Monoclinic ZnCdGaAl3O8 from first principles

ZnCdGaAl3O8 was derived from Cd2GaAl3O8 (Cm; itself made from InGaZnO4 by substitution) by replacing 50% of the Cd by Zn in an ordered pattern.

Our DFT code relaxed the cell in PBEsol, with our DFT code's soft PAW datasets, plane waves to 420 eV, Gaussian smearing of 0.02 eV. That geometry also served for the hybrid HSE06@PBE (GPAW). A copy was also relaxed with the machine-learned potential MACE-MPA-0.

Computing times, on virtual CPUs of a shared Intel Xeon (Granite Rapids) server
Method | k-points | One run
PBEsol (our DFT code) | 8×5×8 | 2.1 min on 2 CPUs
r2SCAN (our DFT code) | 8×5×8 | 2 min on 1 CPU
HSE06@PBE (GPAW) | 5×3×5 | not given
MACE-MPA-0 | n/a | under 1 s on 1 CPU
One run is the wall time to compute the 14-atom cell from scratch, at fixed geometry with those k-points, plus any analysis of its bands, orbitals and charges, which differs between methods.

Band gap (eV): PBEsol gives 1.78, HSE06@PBE gives 3.51
Formation energy (eV/atom): PBEsol gives −2.218, MACE-MPA-0 gives −2.302
Volume per atom (Å³): PBEsol gives 10.49, MACE-MPA-0 gives 10.84
Bulk modulus (GPa): MACE-MPA-0 gives 170
Harmonic-mean electron mass (m_e): PBEsol gives 0.297

In PBEsol the gap is direct; the valence edge is mainly O p.

At 0 K, MACE-MPA-0 finds no imaginary vibration in a supercell of 56 atoms. Its PBEsol energy of mixing from Cd2GaAl3O8 and Zn2GaAl3O8 in the Cm structure is +8 meV/atom.

The crystal is monoclinic (Cm). Its primitive cell in fractional coordinates:
a, b, c = 3.103, 5.417, 8.921 Å; α, β, γ = 95.98°, 100.02°, 90°
O 0.4516 0.1445 0.9032
O 0.0594 0.3461 0.1189
O 0.1701 0.0468 0.3401
O 0.2861 0.407 0.5723
O 0.9614 0.6492 0.9227
O 0.5614 0.8585 0.1228
O 0.6725 0.5702 0.345
O 0.7846 0.9534 0.5692
Al 0.0104 0.0005 0.0208
Al 0.675 0.8966 0.3499
Al 0.5114 0.5023 0.0228
Ga 0.1765 0.3885 0.353
Zn 0.3384 0.1105 0.6768
Cd 0.8413 0.6258 0.6826